Relaxed structures from a DFT study of Ba on Si's site in Si2ON2 (Cmc21)

They can include metastable forms and reference structures, such as a clean host or a free molecule. Learned potentials proposed many of the starting structures, and made any amorphous part.

A periodic cell (BaN64O32Si63, charge -2), relaxed in r2SCAN:
160
Lattice="-8.8846 0 9.712 8.8846 0 9.712 -8.8846 11.0019 0" pbc="T T T"
N -6.307 7.542 0.734
O -0.571 0.846 1.082
Si -7.36 10.237 2.321
Si -6.02 7.493 2.418
Si -10.452 10.205 2.434
Si -2.97 1.919 2.506
Si -1.568 4.659 2.451
O -4.452 7.116 2.736
O -8.912 9.85 2.789
N 1.94 0.731 3.153
N -2.482 3.423 3.214
N -6.958 6.24 3.173
N -6.405 8.981 3.184
N -2.104 0.645 3.262
Si 1.558 0.85 4.805
Si -5.979 3.626 4.83
Si -7.317 6.372 4.843
Si -6.038 9.119 4.832
Si -1.605 0.817 4.878
Si -2.85 3.587 4.888
Si -1.561 6.336 4.878
Si -11.756 9.076 4.876
Si -2.883 9.092 4.907
O -0.025 1.152 5.078
O -4.41 3.985 5.085
O -8.895 6.652 5.122
O -4.456 9.41 5.141
N -6.307 2.12 5.55
N -2.486 2.087 5.649
N 2.473 2.079 5.627
N -1.914 4.824 5.633
N -6.913 4.866 5.595
N -6.407 7.609 5.611
N -2.503 7.563 5.635
N -6.952 10.358 5.61
N -10.852 10.32 5.661
Si -5.991 1.929 7.263
Si -2.856 1.923 7.316
Si 2.844 1.94 7.293
Si -10.451 4.675 7.316
Si -7.232 4.721 7.267
Si -1.551 4.671 7.305
Si 1.586 4.712 7.294
Si -11.772 7.424 7.318
Si -2.886 7.402 7.302
Si -6.039 7.465 7.277
Si -10.48 10.171 7.323
Si -7.341 10.212 7.268
Si -1.569 10.151 7.372
O -4.418 1.614 7.533
O -8.842 4.366 7.527
O 0.02 4.378 7.546
O -4.47 7.109 7.526
O -8.902 9.872 7.545
O 4.425 1.624 7.567
N -7.06 0.813 7.795
N 2.475 3.447 8.049
N -6.263 3.52 8.022
N -6.97 6.234 8.038
N 1.94 6.217 8.043
N -6.452 8.956 8.033
N -1.956 0.674 8.085
N 1.916 0.706 8.058
N -2.421 3.409 8.072
N -10.851 6.167 8.075
N -1.96 6.164 8.069
N -11.374 8.917 8.085
N -2.532 8.899 8.078
N 6.916 0.658 8.178
Ba -8.421 2.321 9.336
Si 1.542 0.858 9.731
Si -2.776 3.611 9.742
Si 2.803 3.619 9.725
Si 5.895 3.585 9.749
Si -5.781 3.666 9.735
Si -7.339 6.325 9.717
Si -1.545 6.317 9.741
Si 1.577 6.381 9.719
Si -3.009 8.942 9.733
Si -6.142 9.076 9.711
Si -14.961 9.164 9.741
Si -1.605 0.832 9.758
Si -10.501 6.308 9.751
Si -11.788 9.081 9.751
Si 6.977 0.68 9.938
O 4.358 4.065 9.912
O -4.267 4.231 9.878
O 0.002 6.75 9.948
O -4.569 9.285 9.908
O -0.03 1.193 9.988
O -8.921 6.584 9.973
O -13.337 9.41 9.968
N -15.926 10.259 10.441
N 6.046 2.048 10.493
N -2.539 2.077 10.515
N 2.49 2.093 10.484
N -6.061 2.236 10.483
N -10.863 4.777 10.493
N -6.896 4.837 10.451
N -1.781 4.783 10.502
N 1.842 4.833 10.464
N -2.57 7.467 10.492
N -11.396 7.562 10.51
N -6.492 7.589 10.492
N -10.838 10.318 10.51
N -6.995 10.348 10.486
N -2.279 10.175 10.578
Si -5.959 1.94 12.093
Si -7.266 4.673 12.139
Si -6.046 7.446 12.148
Si -2.881 1.915 12.204
Si 2.807 1.961 12.178
Si -1.548 4.666 12.197
Si 1.555 4.73 12.153
Si -11.77 7.426 12.185
Si -2.888 7.417 12.184
Si -10.462 10.171 12.183
Si -7.336 10.202 12.175
O -8.864 4.336 12.311
O -4.475 7.105 12.39
O -8.896 9.814 12.412
O 4.352 1.638 12.54
O 0.012 4.369 12.513
O -4.414 1.583 12.573
N -1.915 0.681 12.944
N 1.867 0.724 12.912
N -2.481 3.426 12.947
N -6.365 3.457 12.928
N 2.507 3.505 12.875
N -10.821 6.175 12.916
N -6.962 6.198 12.901
N -1.975 6.164 12.937
N -11.383 8.933 12.946
N -2.474 8.902 12.941
N -6.38 8.962 12.892
Si -1.552 0.823 14.625
Si 1.587 0.85 14.632
Si -6.015 3.58 14.585
Si -2.868 3.564 14.618
Si -7.3 6.341 14.581
Si -1.584 6.332 14.601
Si -6.026 9.094 14.578
O -8.877 6.668 14.828
O -4.446 9.4 14.825
O 0.005 1.196 14.873
O -4.436 3.89 14.876
N -6.933 4.834 15.336
N -6.369 7.572 15.323
N -6.987 10.295 15.292
N -2.482 2.061 15.395
N -1.941 4.814 15.365
N -2.504 7.565 15.365
N -10.846 10.33 15.398
Si -6.021 7.482 17.014
Si -7.316 10.261 17.033
Si -2.872 1.897 17.064
O -4.453 7.094 17.259
O -8.893 9.815 17.258
N -6.363 8.987 17.738
N -2.458 3.411 17.816

A periodic cell (BaN64O32Si63, atomic moments summing to 1.4 μB), relaxed in r2SCAN:
160
Lattice="-8.8846 0 9.712 8.8846 0 9.712 -8.8846 11.0019 0" pbc="T T T"
O -0.311 0.738 0.723
N -6.371 7.594 0.736
Si -1.577 4.654 2.435
Si -6.024 7.489 2.426
Si -7.362 10.238 2.38
Si -2.914 1.895 2.453
O -4.454 7.121 2.672
O -8.911 9.797 2.659
N 1.924 0.735 3.136
N -2.011 0.636 3.199
N -2.473 3.401 3.195
N -6.958 6.241 3.164
N -6.404 8.991 3.176
Si 1.564 0.864 4.813
Si -5.994 3.617 4.845
Si -7.322 6.381 4.835
Si -6.028 9.127 4.837
Si -1.589 0.801 4.851
Si -2.854 3.557 4.868
Si -1.578 6.319 4.864
Si -11.762 9.059 4.868
Si -2.878 9.072 4.874
O -0.018 1.159 5.068
O -4.419 3.919 5.099
O -8.901 6.651 5.102
O -4.448 9.413 5.106
N -2.511 2.043 5.62
N -6.382 2.119 5.62
N 2.478 2.094 5.611
N -1.921 4.798 5.608
N -6.901 4.879 5.586
N -2.522 7.545 5.612
N -6.412 7.62 5.6
N -10.829 10.297 5.62
N -6.943 10.37 5.597
Si -7.249 4.747 7.248
Si -2.858 1.905 7.297
Si 2.85 1.949 7.282
Si -5.994 1.978 7.309
Si -1.551 4.659 7.28
Si 1.585 4.712 7.278
Si -11.765 7.411 7.295
Si -2.894 7.389 7.284
Si -6.037 7.475 7.268
Si -1.584 10.132 7.327
Si -10.464 10.161 7.287
Si -7.33 10.22 7.261
O -8.855 4.387 7.456
O 0.022 4.379 7.525
O -4.476 7.098 7.516
O -8.89 9.872 7.525
O -4.436 1.63 7.569
O 4.426 1.631 7.553
N -7.089 0.803 7.889
N 1.921 0.717 8.042
N -2.413 3.389 8.045
N -6.321 3.528 8.045
N 2.486 3.461 8.037
N -1.967 6.149 8.045
N -10.853 6.155 8.048
N -6.967 6.243 8.032
N 1.938 6.224 8.036
N -6.436 8.967 8.024
N -1.969 0.649 8.06
N -11.354 8.903 8.053
N -2.534 8.888 8.056
Ba -8.631 2.769 9.571
Si -1.591 0.82 9.728
Si 1.541 0.867 9.713
Si -2.76 3.583 9.716
Si 2.813 3.614 9.712
Si 5.917 3.557 9.72
Si -5.788 3.655 9.73
Si -10.49 6.293 9.72
Si -7.313 6.344 9.712
Si -1.564 6.309 9.717
Si 1.551 6.374 9.704
Si -3.001 8.954 9.714
Si -14.835 9.096 9.687
Si -11.712 9.066 9.724
Si -6.126 9.097 9.703
Si 7.115 0.637 9.839
O 4.381 3.991 9.932
O -4.267 4.162 9.87
O -0.012 6.749 9.937
O -4.555 9.315 9.911
O -0.029 1.208 9.954
O -8.906 6.54 9.954
O -13.275 9.415 9.957
N -15.832 10.231 10.434
N 6.233 2.035 10.463
N -2.539 2.051 10.484
N 2.477 2.102 10.475
N -6.157 2.202 10.455
N -10.855 4.766 10.466
N -1.78 4.768 10.473
N -6.844 4.861 10.464
N 1.881 4.852 10.463
N -11.375 7.548 10.483
N -2.588 7.463 10.469
N -6.489 7.614 10.492
N -10.791 10.303 10.487
N -6.992 10.362 10.478
N -2.24 10.185 10.553
Si -5.972 1.952 12.085
Si -7.256 4.703 12.141
Si -6.051 7.464 12.15
Si -1.604 10.135 12.136
Si -2.881 1.903 12.171
Si 2.841 1.958 12.153
O -8.859 4.323 12.244
Si -1.542 4.65 12.167
Si 1.568 4.718 12.151
Si -11.759 7.419 12.157
Si -2.908 7.388 12.158
Si -10.447 10.165 12.167
Si -7.325 10.212 12.163
O 4.398 1.614 12.445
O -4.49 7.091 12.395
O -8.881 9.833 12.428
O -4.429 1.58 12.512
O 0.022 4.356 12.491
N -1.928 0.671 12.918
N 1.902 0.729 12.912
N -2.483 3.414 12.909
N -6.367 3.463 12.908
N 2.521 3.487 12.885
N -10.829 6.161 12.898
N -6.983 6.221 12.899
N -1.97 6.153 12.901
N -11.376 8.921 12.914
N -2.498 8.876 12.927
N -6.375 8.981 12.902
Si -1.57 0.809 14.598
Si 1.566 0.858 14.601
Si -6.01 3.595 14.572
Si -2.874 3.553 14.578
Si -1.588 6.322 14.567
Si -7.32 6.354 14.576
Si -6.02 9.115 14.583
O -4.435 3.897 14.842
O -8.896 6.66 14.827
O -4.444 9.413 14.841
O -0.008 1.176 14.862
N -1.951 4.805 15.321
N -6.925 4.851 15.323
N -2.52 7.545 15.339
N -6.395 7.596 15.319
N -6.969 10.338 15.334
N -2.499 2.049 15.355
N -10.829 10.302 15.356
Si -2.874 1.885 17.025
Si -1.585 4.674 16.977
Si -6.014 7.459 16.988
Si -7.346 10.202 17.037
O -4.452 7.099 17.256
O -8.901 9.783 17.251
N -6.339 8.983 17.731
N -1.973 0.637 17.816
N -2.449 3.402 17.782

A periodic cell (BaN64O32Si63, charge +2), relaxed in r2SCAN:
160
Lattice="-8.8846 0 9.712 8.8846 0 9.712 -8.8846 11.0019 0" pbc="T T T"
O -0.135 0.639 0.59
N -6.444 7.766 0.74
Si -2.835 1.928 2.429
Si -6.016 7.531 2.402
O -4.451 7.166 2.632
O -8.927 9.737 2.581
Si -7.406 10.224 2.56
N -6.962 6.297 3.129
N -1.93 0.669 3.194
N -2.426 3.44 3.171
N -6.387 9.012 3.222
N 1.825 0.7 3.326
Si -5.941 3.65 4.784
Si -2.834 3.609 4.839
Si -1.541 6.347 4.831
Si -7.328 6.425 4.79
Si -1.602 0.83 4.871
Si -11.781 9.085 4.861
Si -5.994 9.136 4.897
Si 1.513 0.868 4.989
O -4.389 4.036 5.06
O -8.898 6.705 5.103
O -4.418 9.424 5.127
O -0.049 1.185 5.228
N -6.31 2.164 5.541
N -6.922 4.906 5.499
N -2.543 2.082 5.585
N 2.503 2.108 5.631
N -1.875 4.83 5.583
N -6.385 7.605 5.631
N -2.468 7.585 5.585
N -10.828 10.313 5.608
N -6.94 10.347 5.664
Si -7.297 4.733 7.113
Si -6.005 1.935 7.242
Si -2.87 1.945 7.266
Si 2.899 1.977 7.307
Si -1.504 4.687 7.252
Si 1.619 4.742 7.267
Si -2.793 7.436 7.259
Si -11.808 7.463 7.271
Si -5.926 7.474 7.278
Si -10.464 10.196 7.278
Si -7.332 10.205 7.321
O 0.061 4.376 7.512
O -8.865 4.534 7.464
O -4.378 7.121 7.517
O -4.436 1.68 7.554
O 4.473 1.653 7.551
O -8.896 9.897 7.566
N -7.094 0.895 7.909
N -6.322 3.559 7.91
N -1.964 0.698 8.026
N 1.961 0.724 8.046
N -2.42 3.442 8.005
N 2.547 3.509 8.027
N -10.933 6.182 8.019
N -1.899 6.184 8.022
N 1.925 6.284 8.014
N -11.36 8.941 8.036
N -2.479 8.934 8.034
N -6.47 8.9 8.055
N -6.643 6.062 8.165
Si -5.75 4.553 9.155
Ba -8.471 2.715 9.45
Si -14.801 9.194 9.641
Si -1.58 0.863 9.691
Si 1.554 0.91 9.711
Si -11.758 3.565 9.707
Si -2.774 3.621 9.664
Si 2.88 3.66 9.702
Si -10.532 6.34 9.671
Si -1.545 6.34 9.702
Si 1.569 6.446 9.688
Si -2.963 9.001 9.686
Si -11.692 9.111 9.705
Si -6.104 9.126 9.72
Si 7.232 0.641 9.805
O -4.346 4.168 9.773
Si -7.372 6.445 9.756
O -8.935 6.684 9.768
O -0.02 1.253 9.931
O 4.466 3.949 9.936
O -4.528 9.328 9.863
O 0.001 6.741 9.972
O -13.256 9.466 9.961
N -2.56 2.095 10.44
N 2.492 2.151 10.447
N -10.787 4.81 10.43
N -6.87 4.907 10.418
N 1.991 4.943 10.44
N -2.56 7.509 10.445
N 6.428 2.07 10.458
N -1.842 4.81 10.452
N -11.379 7.589 10.463
N -6.476 7.643 10.513
N -2.221 10.239 10.546
N -10.773 10.348 10.46
N -6.972 10.394 10.463
N -6.016 0.796 10.587
N -15.416 10.658 10.7
Si -2.84 1.932 12.131
Si 2.893 1.991 12.114
Si -10.425 4.691 12.116
Si -7.218 4.694 12.114
Si -1.523 4.68 12.135
Si 1.605 4.757 12.106
Si -2.883 7.411 12.133
Si -11.747 7.455 12.137
Si -1.632 10.146 12.136
Si -10.423 10.197 12.139
Si -7.303 10.246 12.15
O -8.815 4.35 12.198
Si -6.016 7.483 12.167
Si -5.995 1.75 12.255
O -4.411 1.555 12.443
O 4.466 1.649 12.353
O 0.051 4.383 12.395
O -4.46 7.09 12.359
O -8.86 9.868 12.408
N -6.361 3.371 12.802
N 2.572 3.533 12.831
N -1.908 0.706 12.883
N 1.95 0.765 12.871
N -2.469 3.438 12.875
N -10.807 6.196 12.865
N -6.911 6.191 12.886
N -1.939 6.182 12.88
N -2.516 8.902 12.918
N -11.369 8.962 12.887
N -6.36 8.999 12.887
Si -6.004 3.585 14.536
Si -2.855 3.573 14.544
Si -1.59 6.36 14.55
Si -1.53 0.854 14.562
Si 1.603 0.913 14.559
Si -7.286 6.371 14.561
Si -11.723 9.111 14.567
Si -6.029 9.16 14.571
O -4.432 3.9 14.747
O 0.023 1.252 14.797
O -8.859 6.681 14.771
O -4.451 9.451 14.836
N -2.483 2.078 15.327
N -1.945 4.832 15.291
N -6.904 4.851 15.288
N -6.399 7.638 15.309
N -2.543 7.567 15.319
N -10.798 10.349 15.321
N -6.956 10.393 15.29
Si -2.829 1.903 17.004
Si -1.623 4.724 16.952
Si -6.056 7.55 16.984
Si -10.419 10.174 17
Si -7.34 10.374 16.999
O -8.865 9.824 17.208
O -4.493 7.205 17.265
N -6.376 9.096 17.733
N -1.915 0.671 17.793
N -2.385 3.412 17.763

A periodic cell (BaN64O32Si63, charge -1, atomic moments summing to 0.7 μB), relaxed in r2SCAN:
160
Lattice="-8.8846 0 9.712 8.8846 0 9.712 -8.8846 11.0019 0" pbc="T T T"
N -6.335 7.587 0.727
O -0.343 0.717 0.855
Si -1.568 4.655 2.439
Si -6.02 7.502 2.42
Si -7.401 10.24 2.401
Si -2.92 1.906 2.466
O -4.452 7.136 2.699
O -8.938 9.813 2.781
N 1.919 0.743 3.14
N -2.041 0.641 3.222
N -2.472 3.41 3.201
N -6.953 6.25 3.16
N -6.412 8.995 3.179
Si 1.56 0.869 4.814
Si -5.979 3.614 4.842
Si -7.315 6.379 4.833
Si -6.031 9.13 4.837
Si -1.597 0.809 4.864
Si -2.851 3.57 4.874
Si -1.573 6.324 4.867
Si -11.772 9.059 4.877
Si -2.875 9.081 4.884
O -0.023 1.162 5.08
O -4.409 3.96 5.085
O -8.896 6.654 5.1
O -4.448 9.415 5.109
N -6.347 2.122 5.588
N -2.51 2.059 5.628
N 2.481 2.093 5.619
N -1.913 4.807 5.619
N -6.894 4.88 5.583
N -6.408 7.622 5.6
N -2.514 7.553 5.62
N -10.842 10.303 5.63
N -6.945 10.373 5.601
Si -6.039 1.919 7.309
Si -2.882 1.911 7.302
Si 2.86 1.949 7.287
Si -7.228 4.74 7.25
Si -1.549 4.66 7.291
Si 1.589 4.717 7.285
Si -11.772 7.413 7.301
Si -2.886 7.397 7.292
Si -6.036 7.477 7.268
Si -1.56 10.134 7.34
Si -10.476 10.168 7.297
Si -7.335 10.224 7.263
O -4.449 1.629 7.55
O -8.844 4.403 7.468
O 0.025 4.378 7.537
O -4.471 7.11 7.516
O -8.897 9.885 7.53
O 4.438 1.626 7.562
N -7.098 0.798 7.903
N 1.922 0.72 8.045
N -6.304 3.522 8.035
N 2.498 3.464 8.038
N -6.961 6.245 8.031
N 1.935 6.231 8.034
N -6.442 8.969 8.023
N -1.981 0.658 8.066
N -2.418 3.394 8.053
N -10.86 6.158 8.057
N -1.959 6.155 8.053
N -11.361 8.906 8.062
N -2.527 8.894 8.066
Ba -8.537 2.596 9.428
Si -1.604 0.828 9.733
Si 1.537 0.869 9.716
Si -2.772 3.597 9.722
Si 2.823 3.618 9.715
Si 5.938 3.559 9.729
Si -5.787 3.654 9.732
Si -10.495 6.303 9.728
Si -7.325 6.339 9.709
Si -1.554 6.311 9.726
Si 1.562 6.385 9.705
Si -3.002 8.951 9.722
Si -14.869 9.118 9.657
Si -11.742 9.078 9.729
Si -6.132 9.094 9.703
Si 7.112 0.632 9.882
O 4.394 3.985 9.933
O -4.27 4.198 9.871
O -8.915 6.574 9.949
O -0.004 6.753 9.946
O -4.559 9.306 9.906
O -13.302 9.438 9.95
O -0.036 1.206 9.953
N 6.233 2.037 10.475
N -2.545 2.064 10.495
N 2.473 2.106 10.473
N -6.113 2.222 10.479
N -10.848 4.774 10.474
N -1.774 4.772 10.48
N -6.873 4.854 10.452
N 1.889 4.857 10.46
N -2.58 7.463 10.476
N -11.393 7.556 10.488
N -6.493 7.609 10.485
N -15.954 10.092 10.469
N -10.809 10.31 10.491
N -6.992 10.363 10.475
N -2.252 10.177 10.576
Si -5.966 1.965 12.091
Si -7.262 4.69 12.134
Si 1.577 4.727 12.149
Si -6.055 7.457 12.142
Si -2.886 1.908 12.184
Si 2.831 1.963 12.155
Si -1.536 4.655 12.175
Si -11.759 7.425 12.166
Si -2.911 7.388 12.164
Si -1.613 10.145 12.163
Si -10.449 10.17 12.169
Si -7.325 10.215 12.163
O -8.86 4.322 12.271
O 4.391 1.623 12.439
O -4.493 7.078 12.383
O -8.883 9.832 12.416
O 0.029 4.367 12.491
O -4.426 1.588 12.554
N -1.927 0.673 12.924
N 1.895 0.733 12.904
N -2.475 3.418 12.923
N -6.367 3.47 12.926
N 2.53 3.499 12.877
N -10.828 6.166 12.901
N -6.986 6.215 12.892
N -1.971 6.155 12.911
N -11.37 8.926 12.923
N -2.517 8.876 12.935
N -6.37 8.977 12.887
Si -1.558 0.815 14.604
Si 1.581 0.862 14.611
Si -6.009 3.597 14.581
Si -2.867 3.556 14.594
Si -7.316 6.349 14.571
Si -1.584 6.326 14.575
Si -6.033 9.111 14.575
O -0.002 1.192 14.846
O -8.892 6.662 14.826
O -4.453 9.404 14.842
O -4.43 3.895 14.858
N -6.926 4.849 15.33
N -1.942 4.809 15.333
N -2.514 7.548 15.348
N -6.387 7.584 15.307
N -6.982 10.322 15.298
N -2.489 2.051 15.369
N -10.834 10.314 15.37
Si -2.858 1.883 17.042
Si -1.572 4.679 16.991
Si -6.022 7.476 16.982
Si -7.336 10.275 17.027
O -8.889 9.766 17.235
O -4.457 7.098 17.252
N -6.341 8.996 17.702
N -1.948 0.641 17.848
N -2.437 3.402 17.791

A periodic cell (BaN64O32Si63, charge +1, atomic moments summing to 2.1 μB), relaxed in r2SCAN:
160
Lattice="-8.8846 0 9.712 8.8846 0 9.712 -8.8846 11.0019 0" pbc="T T T"
O -0.181 0.658 0.529
N -6.359 7.586 0.731
Si -2.876 1.883 2.441
Si -1.575 4.651 2.431
Si -6.014 7.476 2.416
Si -7.355 10.245 2.4
O -8.901 9.793 2.595
O -4.446 7.119 2.68
N -1.968 0.629 3.192
N 1.905 0.738 3.173
N -2.458 3.391 3.191
N -6.952 6.236 3.156
N -6.391 8.996 3.158
Si -5.984 3.617 4.831
Si -7.319 6.378 4.825
Si -6.02 9.125 4.833
Si -1.585 0.795 4.858
Si 1.555 0.863 4.854
Si -2.849 3.551 4.863
Si -1.574 6.313 4.861
Si -11.764 9.05 4.872
Si -2.874 9.064 4.86
O -0.021 1.165 5.102
O -4.413 3.917 5.097
O -8.897 6.651 5.097
O -4.442 9.417 5.092
N -2.522 2.032 5.615
N -6.375 2.116 5.604
N 2.489 2.092 5.619
N -1.913 4.791 5.603
N -6.896 4.874 5.576
N -2.523 7.539 5.604
N -6.403 7.616 5.588
N -10.821 10.286 5.615
N -6.944 10.357 5.601
Si -7.252 4.747 7.232
Si -2.856 1.897 7.295
Si 2.858 1.942 7.292
Si -5.987 1.974 7.282
Si -1.545 4.655 7.275
Si 1.586 4.705 7.285
Si -11.768 7.408 7.292
Si -2.889 7.381 7.278
Si -6.026 7.469 7.259
Si -1.591 10.119 7.302
Si -10.459 10.152 7.285
Si -7.326 10.204 7.268
O -8.853 4.378 7.447
O 0.025 4.368 7.528
O -4.47 7.082 7.512
O -8.886 9.858 7.529
O -4.44 1.625 7.589
O 4.433 1.63 7.557
N -7.095 0.805 7.862
N 1.927 0.704 8.039
N -2.412 3.385 8.035
N -6.319 3.522 8.041
N 2.491 3.454 8.038
N -10.855 6.149 8.041
N -1.959 6.145 8.041
N -6.961 6.234 8.026
N 1.939 6.216 8.036
N -2.533 8.882 8.049
N -6.422 8.956 8.023
N -1.965 0.643 8.052
N -11.358 8.9 8.05
Ba -8.678 2.842 9.579
Si -1.581 0.806 9.719
Si 1.547 0.853 9.71
Si 5.935 3.537 9.715
Si -2.728 3.573 9.707
Si 2.816 3.598 9.713
Si -5.771 3.713 9.692
Si -10.499 6.284 9.713
Si -7.318 6.348 9.702
Si -1.549 6.304 9.712
Si 1.559 6.365 9.705
Si -2.983 8.951 9.712
Si -14.844 9.086 9.683
Si -11.717 9.061 9.72
Si -6.108 9.088 9.702
Si 7.174 0.604 9.79
O -0.022 1.193 9.948
O 4.394 3.927 9.946
O -4.247 4.132 9.878
O 0 6.75 9.933
O -4.538 9.299 9.927
O -8.91 6.5 9.952
O -13.286 9.412 9.96
N -2.53 2.041 10.472
N 6.35 2.024 10.459
N 2.476 2.088 10.468
N -6.233 2.285 10.521
N -10.864 4.76 10.465
N -1.765 4.764 10.469
N 1.893 4.844 10.461
N -6.825 4.86 10.47
N -11.376 7.542 10.476
N -2.568 7.462 10.467
N -6.488 7.604 10.489
N -2.209 10.188 10.549
N -10.792 10.293 10.48
N -6.981 10.348 10.471
N -15.668 10.373 10.484
Si 2.864 1.947 12.138
Si 1.578 4.707 12.146
Si -6.045 7.456 12.146
Si -1.61 10.112 12.142
Si -5.975 1.938 12.164
Si -2.865 1.894 12.158
O -8.851 4.309 12.214
Si -1.527 4.644 12.166
Si -7.253 4.706 12.151
Si -11.752 7.41 12.152
Si -2.902 7.373 12.151
Si -10.439 10.156 12.159
Si -7.315 10.204 12.155
O 4.431 1.599 12.39
O -4.485 7.074 12.38
O -8.872 9.833 12.423
O -4.426 1.553 12.472
O 0.033 4.347 12.494
N -1.922 0.663 12.907
N 1.926 0.72 12.902
N -2.486 3.406 12.895
N -6.367 3.46 12.918
N 2.54 3.476 12.873
N -1.963 6.145 12.898
N -10.816 6.156 12.892
N -6.98 6.217 12.904
N -11.369 8.913 12.902
N -2.5 8.864 12.928
N -6.367 8.972 12.897
Si -1.565 0.804 14.586
Si 1.569 0.856 14.581
Si -2.866 3.549 14.568
Si -6.005 3.599 14.591
Si -1.583 6.316 14.563
Si -7.32 6.355 14.584
Si -6.015 9.11 14.576
O -0.003 1.177 14.846
O -4.429 3.898 14.831
O -8.894 6.66 14.832
O -4.443 9.414 14.843
N -2.503 2.041 15.34
N -6.926 4.849 15.327
N -1.944 4.797 15.312
N -2.521 7.535 15.336
N -6.392 7.597 15.324
N -10.826 10.294 15.335
N -6.969 10.336 15.318
Si -2.871 1.878 17.011
Si -1.586 4.671 16.966
Si -6.024 7.457 16.994
Si -7.358 10.199 17.007
O -8.906 9.78 17.236
O -4.458 7.121 17.266
N -6.376 8.985 17.744
N -1.978 0.622 17.787
N -2.436 3.391 17.776

A periodic cell (BaN64O32Si63, charge +3, atomic moments summing to 0.7 μB), relaxed in r2SCAN:
160
Lattice="-8.8846 0 9.712 8.8846 0 9.712 -8.8846 11.0019 0" pbc="T T T"
O -0.094 0.674 0.491
N -6.442 7.751 0.758
Si -2.832 1.928 2.435
Si -6.014 7.515 2.423
O -4.45 7.152 2.645
O -8.916 9.753 2.566
Si -7.391 10.215 2.582
N -1.92 0.673 3.196
N -2.433 3.443 3.183
N -6.965 6.286 3.15
N -6.381 9.001 3.235
N 1.835 0.696 3.331
Si -5.96 3.655 4.8
Si -7.336 6.424 4.808
Si -1.546 6.351 4.843
Si -1.594 0.829 4.875
Si -2.836 3.604 4.853
Si -11.773 9.09 4.869
Si -5.998 9.131 4.915
Si 1.518 0.869 4.996
O -4.403 3.992 5.092
O -8.904 6.702 5.121
O -4.425 9.42 5.143
O -0.044 1.191 5.228
N -6.929 4.902 5.525
N -2.542 2.075 5.596
N 2.502 2.11 5.642
N -6.35 2.156 5.582
N -1.888 4.834 5.592
N -6.392 7.6 5.648
N -2.475 7.586 5.596
N -10.817 10.314 5.615
N -6.944 10.346 5.672
Si -7.311 4.733 7.138
Si -5.946 1.99 7.247
Si -2.841 1.943 7.279
Si 2.889 1.977 7.319
Si -1.508 4.694 7.26
Si 1.611 4.738 7.278
Si -2.802 7.433 7.269
Si -11.801 7.469 7.28
Si -5.925 7.472 7.292
Si -10.453 10.192 7.286
Si -7.329 10.202 7.331
Si -1.575 10.177 7.287
O 0.054 4.376 7.52
O -8.876 4.522 7.482
O -4.382 7.099 7.529
O -4.42 1.659 7.589
O 4.462 1.659 7.566
O -8.89 9.878 7.579
N -7.091 0.874 7.855
N -1.947 0.695 8.036
N -2.422 3.445 8.011
N -6.34 3.55 7.952
N 2.537 3.507 8.041
N -10.93 6.187 8.027
N -1.897 6.19 8.032
N 1.924 6.281 8.029
N -11.363 8.948 8.046
N -2.499 8.935 8.042
N 1.954 0.722 8.056
N -6.451 8.904 8.068
N -6.644 6.056 8.186
Si -5.746 4.571 9.18
Ba -8.554 2.859 9.589
Si -1.573 0.864 9.703
Si 1.551 0.909 9.722
Si -2.769 3.625 9.672
Si 5.992 3.568 9.717
Si 2.867 3.656 9.715
Si -10.537 6.344 9.681
Si -1.547 6.347 9.712
Si 1.56 6.437 9.703
Si -2.961 9.011 9.701
Si -11.692 9.115 9.715
Si -6.092 9.137 9.733
Si -14.801 9.17 9.668
Si 7.247 0.651 9.785
O -4.341 4.17 9.777
Si -7.37 6.458 9.777
O -8.936 6.673 9.785
O -4.521 9.359 9.908
O -0.019 1.258 9.951
O 4.452 3.951 9.957
O -0.002 6.752 9.984
O -13.263 9.476 9.969
N -2.558 2.098 10.44
N -10.797 4.81 10.439
N -6.854 4.927 10.447
N 2.491 2.147 10.46
N 6.438 2.073 10.464
N -1.838 4.815 10.46
N 1.977 4.936 10.457
N -2.564 7.515 10.453
N -11.385 7.592 10.471
N -6.47 7.654 10.526
N -2.179 10.246 10.539
N -10.776 10.351 10.471
N -6.979 10.393 10.473
N -6.097 0.817 10.552
N -15.439 10.657 10.691
Si -2.847 1.938 12.13
Si 2.896 1.987 12.121
Si -10.434 4.698 12.129
Si -7.216 4.708 12.137
Si -1.529 4.683 12.144
Si 1.593 4.75 12.123
Si -2.883 7.414 12.142
Si -11.749 7.456 12.146
Si -1.627 10.148 12.141
O -8.818 4.356 12.187
Si -6.014 7.488 12.179
Si -10.431 10.201 12.15
Si -7.311 10.242 12.156
Si -6.008 1.762 12.256
O -4.425 1.553 12.396
O 4.468 1.649 12.364
O 0.042 4.375 12.416
O -4.46 7.099 12.379
O -8.867 9.875 12.43
N -6.372 3.374 12.815
N -1.917 0.713 12.891
N 1.951 0.761 12.885
N -2.484 3.443 12.877
N 2.56 3.521 12.854
N -10.804 6.202 12.875
N -6.915 6.203 12.904
N -1.94 6.187 12.888
N -2.512 8.909 12.923
N -11.38 8.965 12.893
N -6.364 9.003 12.901
Si -2.866 3.579 14.547
Si -1.552 0.857 14.57
Si 1.579 0.906 14.553
Si -6.011 3.588 14.551
Si -7.293 6.375 14.578
Si -1.595 6.362 14.558
Si -11.734 9.106 14.571
Si -6.012 9.154 14.575
O 0.011 1.236 14.831
O -4.441 3.91 14.754
O -8.865 6.686 14.793
O -4.445 9.466 14.848
N -2.496 2.084 15.331
N -1.953 4.834 15.298
N -6.909 4.856 15.302
N -6.401 7.645 15.327
N -2.547 7.571 15.327
N -10.813 10.348 15.322
N -6.963 10.39 15.299
Si -2.845 1.911 17.007
Si -1.635 4.726 16.958
Si -6.047 7.528 16.996
Si -7.365 10.27 16.973
O -8.893 9.828 17.213
O -4.488 7.211 17.286
N -1.934 0.673 17.784
N -2.398 3.417 17.776
N -6.381 9.087 17.755
